Relaxed structures: Sc2N

The crystal structure of Sc2N was changed from P63mc to I41/amd or R-3m. The composition was held, and the atoms and the lattice relaxed within each structure's symmetry.

Sc2N (P63mc), relaxed in vdW-DF-cx (VASP):
{"group": "P6_3mc", "cell": {"a": 3.203, "c": 10.623}, "sites": [["N", "2b", "1/3", "2/3", 0.6112], ["Sc", "2a", 0, 0, 0.4993], ["Sc", "2b", "1/3", "2/3", 0.2287]]}

Sc2N (P63mc), relaxed in rMS-RPBEl (VASP):
{"group": "P6_3mc", "cell": {"a": 3.258, "c": 10.764}, "sites": [["N", "2b", "1/3", "2/3", 0.6107], ["Sc", "2a", 0, 0, 0.4997], ["Sc", "2b", "1/3", "2/3", 0.2288]]}

Sc2N (R-3m), relaxed in vdW-DF-cx (VASP):
{"group": "R-3m", "cell": {"a": 3.199, "c": 31.956}, "sites": [["N", "3a", 0, 0, 0], ["N", "3b", 0, 0, 0.5], ["Sc", "6c", 0, 0, 0.1284], ["Sc", "6c", 0, 0, 0.2952]]}

Sc2N (R-3m), relaxed in rMS-RPBEl (VASP):
{"group": "R-3m", "cell": {"a": 3.253, "c": 32.395}, "sites": [["N", "3a", 0, 0, 0], ["N", "3b", 0, 0, 0.5], ["Sc", "6c", 0, 0, 0.1284], ["Sc", "6c", 0, 0, 0.2953]]}

Sc2N (R-3m), relaxed in LDA (CP2K):
{"group": "R-3m", "cell": {"a": 3.162, "c": 31.743}, "sites": [["N", "3a", 0, 0, 0], ["N", "3b", 0, 0, 0.5], ["Sc", "6c", 0, 0, 0.1288], ["Sc", "6c", 0, 0, 0.2956]]}
